Relaxed structures: MgSiO3

Films of MgSiO3 with (11-20) faces were cut to different thicknesses. Each has the bulk's composition, and bare surfaces. Indices refer to the conventional cell of the ordered crystal (R3c). The in-plane lattice was held at the bulk's, and all atoms relaxed.

MgSiO3 (R3c), relaxed in PBE (GPAW):
{"group": "R3c", "cell": {"a": 4.891, "c": 12.608}, "sites": [["Mg", "6a", 0, 0, 0.132], ["O", "18b", 0.068, 0.341, 0.4225], ["Si", "6a", 0, 0, 0.3505]]}

The (11-20) surface of MgSiO3 (R3c), 4.9 Å film, relaxed in PBE (GPAW):
20
Lattice="7.0401 -0.0011 0 -0.2424 5.0575 0 0 0 17.4346" pbc="T T F"
O 4.61 2.537 6.638
O 0.65 4.516 6.657
Mg 2.591 3.685 6.99
O 2.813 0.862 7.068
Mg 6.009 3.758 7.397
Si 1.131 0.74 7.721
Si 4.414 1.262 7.684
O 6.317 0.938 7.93
O 1.354 2.446 8.205
O 4.098 4.539 8.21
O 4.22 2.01 9.225
O 1.233 4.975 9.23
O 6.196 3.467 9.505
Si 1.01 3.269 9.714
Si 4.293 3.791 9.75
Mg 6.13 1.229 10.038
Mg 2.712 1.156 10.445
O 2.692 3.391 10.367
O 4.731 0.008 10.797
O 0.771 1.987 10.777

The (11-20) surface of MgSiO3 (R3c), 7.3 Å film, relaxed in PBE (GPAW):
30
Lattice="7.0401 -0.0011 0 -0.2424 5.0575 0 0 0 19.8733" pbc="T T F"
O 0.704 4.579 6.478
O 4.505 2.774 6.619
O 3.096 0.676 6.763
Mg 2.692 3.623 6.99
Mg 6.032 3.904 7.254
Si 1.503 0.706 7.444
Si 4.438 1.382 7.521
O 5.985 0.834 7.628
O 1.409 2.281 7.858
O 3.838 4.492 8.51
O 1.23 4.996 9.011
O 4.145 1.962 9.169
O 6.187 3.387 9.287
Mg 6.138 1.206 9.632
Si 4.239 3.648 9.827
Si 0.719 3.648 10.046
Mg 2.618 1.207 10.242
O 2.667 3.388 10.587
O 0.625 1.962 10.705
O 4.75 4.996 10.862
O 0.318 4.493 11.363
O 4.929 2.28 12.015
O 2.465 0.835 12.246
Si 5.023 0.705 12.43
Si 0.918 1.383 12.352
Mg 2.512 3.905 12.62
Mg 6.212 3.623 12.884
O 6.616 0.675 13.11
O 0.985 2.774 13.254
O 4.224 4.579 13.395

The (11-20) surface of MgSiO3 (R3c), 9.8 Å film, relaxed in PBE (GPAW):
40
Lattice="7.0401 -0.0011 0 -0.2424 5.0575 0 0 0 22.3121" pbc="T T F"
O 4.51 2.809 6.506
O 0.697 4.535 6.507
O 3.146 0.608 6.796
Mg 2.762 3.625 7.093
Mg 5.956 3.976 7.335
Si 1.514 0.669 7.43
Si 4.483 1.448 7.423
O 6.023 0.911 7.601
O 1.528 2.222 7.948
O 3.997 4.38 8.593
O 4.148 1.931 9.035
O 1.253 4.965 9.009
O 6.308 3.438 9.332
Mg 5.97 1.27 9.705
Mg 2.486 1.365 9.899
Si 4.299 3.561 9.977
Si 0.797 3.643 10.058
O 2.541 3.34 10.483
O 0.579 1.917 10.76
O 4.739 5.009 10.977
O 4.86 2.481 11.335
O 0.458 4.446 11.552
O 2.662 0.811 11.829
Si 4.42 1.032 12.335
Si 0.918 1.114 12.254
Mg 2.365 3.894 12.413
Mg 5.849 3.799 12.607
O 6.429 0.909 12.98
O 1.374 2.436 13.303
O 4.027 4.46 13.277
O 4.118 1.852 13.719
O 1.406 4.751 14.364
O 5.902 3.44 14.711
Si 1.393 3.197 14.882
Si 4.361 3.976 14.889
Mg 6.077 1.447 14.977
Mg 2.884 1.097 15.219
O 3.025 3.136 15.516
O 4.631 0.28 15.806
O 0.818 2.006 15.805
